Relaxed structures: Au3Ag3Sn2

In Au3Ag3Sn2, one Au atom in 12 (site 2 of 2) was replaced by Ni or In. All runs used one cell of 32 atoms, in which the atoms and the lattice relaxed.

Au3Ag3Sn2 (Amm2), relaxed in PBE:
{"group": "Amm2", "cell": {"a": 4.876, "b": 6.147, "c": 10.428}, "sites": [["Ag", "2a", 0, 0, 0.8386], ["Ag", "4e", 0.5, 0.2401, 0.9178], ["Au", "2b", 0.5, 0, 0.1696], ["Au", "4d", 0, 0.2477, 0.0808], ["Sn", "2a", 0, 0, 0.3309], ["Sn", "2b", 0.5, 0, 0.6638]]}

Ni substituting for Au (site 2 of 2) in Au3Ag3Sn2 (Amm2), 1 in 12, relaxed in PBE:
32
Lattice="-4.8318 6.1195 -0.0232 4.8318 6.1195 -0.0232 0 0.0406 -10.4402" pbc="T T T"
Au 0 4.652 -9.69
Au 0 1.562 -9.554
Au 0 7.708 -9.642
Au 0 10.759 -9.623
Sn -2.359 3.106 -8.719
Sn 2.359 3.106 -8.719
Au -2.436 6.146 -8.709
Au 2.436 6.146 -8.709
Sn 0 6.126 -7.073
Ag 0 9.205 -6.995
Sn 0 0.084 -6.88
Ag 0 3.024 -6.59
Ag -2.419 4.563 -6.105
Ag 2.419 4.563 -6.105
Ag -2.404 7.7 -6.102
Ag 2.404 7.7 -6.102
Au 0 4.854 -4.367
Au 0 7.813 -4.405
Au 0 10.689 -4.411
Ni 0 1.247 -4.316
Au -2.213 3.036 -3.583
Au 2.213 3.036 -3.583
Sn -2.517 6.187 -3.522
Sn 2.517 6.187 -3.522
Sn 0 2.998 -1.849
Sn 0 9.193 -1.834
Ag 0 6.16 -1.742
Ag 0 12.238 -1.692
Ag -2.408 4.621 -0.922
Ag 2.408 4.621 -0.922
Ag -2.409 7.604 -0.875
Ag 2.409 7.604 -0.875

In substituting for Au (site 2 of 2) in Au3Ag3Sn2 (Amm2), 1 in 12, relaxed in PBE:
32
Lattice="-4.9305 6.1762 0.0075 4.9305 6.1762 0.0075 0 -0.0138 -10.4161" pbc="T T T"
Au 0 1.454 -9.614
Au 0 7.745 -9.556
Au 0 10.793 -9.626
Au 0 4.696 -9.512
Sn -2.458 9.26 -8.71
Sn 2.458 9.26 -8.71
Au -2.43 6.182 -8.624
Au 2.43 6.182 -8.624
Sn 0 12.268 -7.087
Ag 0 3.034 -6.97
Sn 0 6.162 -6.919
Ag 0 9.265 -6.881
Ag -2.443 7.76 -6.06
Ag 2.443 7.76 -6.06
Ag -2.472 4.536 -6.046
Ag 2.472 4.536 -6.046
In 0 1.588 -4.398
Au 0 4.557 -4.413
Au 0 7.827 -4.366
Au 0 10.897 -4.363
Sn -2.307 6.088 -3.472
Sn 2.307 6.088 -3.472
Au -2.495 9.199 -3.407
Au 2.495 9.199 -3.407
Sn 0 9.286 -1.776
Ag 0 0.013 -1.743
Sn 0 3.169 -1.595
Ag 0 6.209 -1.602
Ag -2.48 4.718 -0.828
Ag 2.48 4.718 -0.828
Ag -2.468 7.662 -0.843
Ag 2.468 7.662 -0.843
